Orthorhombic Zr4Ta2NiGe2 from first principles

This crystal was built from Zr6NiGa2 (P-62m) by replacing Ga by Ge, then replacing 33.3% of the Zr by Ta in an ordered pattern.

Method
The geometry is from r2SCAN (VASP, 500 eV cutoff) under symmetry constraints. Single-point runs followed with OFR2 (VASP). Values from PBEsol (VASP) and the machine-learned potential PET-OMat-S follow a separate relaxation.

Computing times, on virtual CPUs of a shared Intel Xeon server
Method | k-points | One run
r2SCAN (VASP) | 5×5×9 | not given
r2SCAN (GPAW) | 5×5×9 | 4.9 min on 8 CPUs
PBEsol (VASP) | 5×5×9 | not given
OFR2 (VASP) | 5×5×9 | not given
PET-OMat-S | n/a | under 1 s on 1 CPU
One run is the wall time to compute the 9-atom cell from scratch, at fixed geometry with those k-points, plus any analysis of its bands, orbitals and charges, which differs between methods.

The properties listed below are for a state with no moment on Ni. OFR2 is an orbital-free form of r2SCAN, made for metals, which takes the density's Laplacian in place of the kinetic energy density. The density of states is a broadened average over interpolated bands, and can be 20% or more from the value at the Fermi level itself.

Structure
data_Zr4Ta2NiGe2
_symmetry_space_group_name_H-M 'Amm2'
_symmetry_Int_Tables_number 38
_cell_length_a 3.494
_cell_length_b 12.916
_cell_length_c 7.362
_cell_angle_alpha 90
_cell_angle_beta 90
_cell_angle_gamma 90
loop_
_atom_site_label
_atom_site_fract_x
_atom_site_fract_y
_atom_site_fract_z
Ni1 0 0 0.0009
Ge1 0.5 0.3307 0.0009
Zr1 0 0 0.4123
Ta1 0 0.2945 0.2933
Zr2 0.5 0 0.7502
Zr3 0.5 0.1287 0.1242

Stability
At 0 K, PET-OMat-S finds no imaginary vibration in a supercell of 18 atoms. Its r2SCAN energy of mixing from Zr6NiGe2 and Ta6NiGe2 in the P-62m structure is +79 meV/atom.

Properties
Formation energy (eV/atom): r2SCAN gives −0.436, PBEsol gives −0.443, PET-OMat-S gives −0.406
Volume per atom (Å³): r2SCAN gives 18.46, PBEsol gives 18.00, PET-OMat-S gives 18.59
Bulk modulus (GPa): PET-OMat-S gives 140
Density of states within 0.4 eV of E_F (states/eV per atom): r2SCAN gives 0.67, PBEsol gives 0.74, OFR2 gives 0.73

It has no band gap in r2SCAN, and the states at the Fermi level are mainly Zr d and Ta d.